Relaxed structures: MnS

Hydrostatic pressure was applied to MnS. The atoms and the lattice relaxed at each pressure.

MnS (P42/mnm), spin-polarized, relaxed in PBEsol (GPAW):
{"group": "P4_2/mnm", "cell": {"a": 6.535, "c": 3.696}, "sites": [["Mn", "4f", 0.1509, 0.1509, 0], ["S", "4g", 0.1987, 0.8013, 0]]}

MnS (P42/mnm), at 2.5 GPa, spin-polarized, relaxed in PBEsol (GPAW):
{"group": "P4_2/mnm", "cell": {"a": 6.483, "c": 3.589}, "sites": [["Mn", "4f", 0.1484, 0.1484, 0], ["S", "4g", 0.1987, 0.8013, 0]]}

MnS (P42/mnm), at 5 GPa, spin-polarized, relaxed in PBEsol (GPAW):
{"group": "P4_2/mnm", "cell": {"a": 6.487, "c": 3.419}, "sites": [["Mn", "4f", 0.1449, 0.1449, 0], ["S", "4g", 0.1969, 0.8031, 0]]}

MnS (P42/mnm), at 7.5 GPa, spin-polarized, relaxed in PBEsol (GPAW):
{"group": "P4_2/mnm", "cell": {"a": 6.532, "c": 3.165}, "sites": [["Mn", "4f", 0.1404, 0.1404, 0], ["S", "4g", 0.1938, 0.8062, 0]]}

MnS (P42/mnm), at 10 GPa, spin-polarized, relaxed in PBEsol (GPAW):
{"group": "P4_2/mnm", "cell": {"a": 6.525, "c": 2.977}, "sites": [["Mn", "4f", 0.1376, 0.1376, 0], ["S", "4g", 0.1922, 0.8078, 0]]}
